Crystal record: Ru2ZnSn (P4/mmm)

Ru2ZnSn was built from Ru2ZnGe (P4/mmm; itself made from RuGa by substitution) by replacing Ge by Sn.

Method
Structure relaxed by r2SCAN in the program VASP. Relaxed separately: the machine-learned potential PET-OMat-S.

Computing times, on virtual CPUs of a shared Intel Xeon server
Method | k-points | One run
r2SCAN (VASP) | 12×12×6 | not given
r2SCAN (GPAW) | 12×12×6 | 2.3 min on 4 CPUs
MS2 (GPAW) | 12×12×6 | 89 s on 6 CPUs
PET-OMat-S | n/a | under 1 s on 1 CPU
One run is the wall time to compute the 4-atom cell from scratch, at fixed geometry with those k-points, plus any analysis of its bands, orbitals and charges, which differs between methods.

The density of states is a broadened average over interpolated bands, and can be 20% or more from the value at the Fermi level itself.

Structure
The crystal is tetragonal (P4/mmm). Its primitive cell in JSON:
{"lattice_angstrom": [[3.1393, 0.0, 0.0], [0.0, 3.1393, 0.0], [0.0, 0.0, 6.0656]], "species": ["Zn", "Sn", "Ru", "Ru"], "fractional": [[0.0, 0.0, 0.5], [0.0, 0.0, 0.0], [0.5, 0.5, 0.2606], [0.5, 0.5, 0.7394]]}

Stability
At 0 K, PET-OMat-S finds no imaginary vibration in a supercell of 16 atoms.

Properties
Formation energy (eV/atom): r2SCAN gives 0.009, PET-OMat-S gives 0.034
Volume per atom (Å³): r2SCAN gives 14.94, PET-OMat-S gives 15.33
Bulk modulus (GPa): PET-OMat-S gives 173
Density of states within 0.4 eV of E_F (states/eV per atom): r2SCAN gives 0.95

It has no band gap in r2SCAN, and the states at the Fermi level are mainly Ru d. Local-orbital optB88-vdW in the program CP2K disagrees on the formation energy, giving 0.205 eV/atom.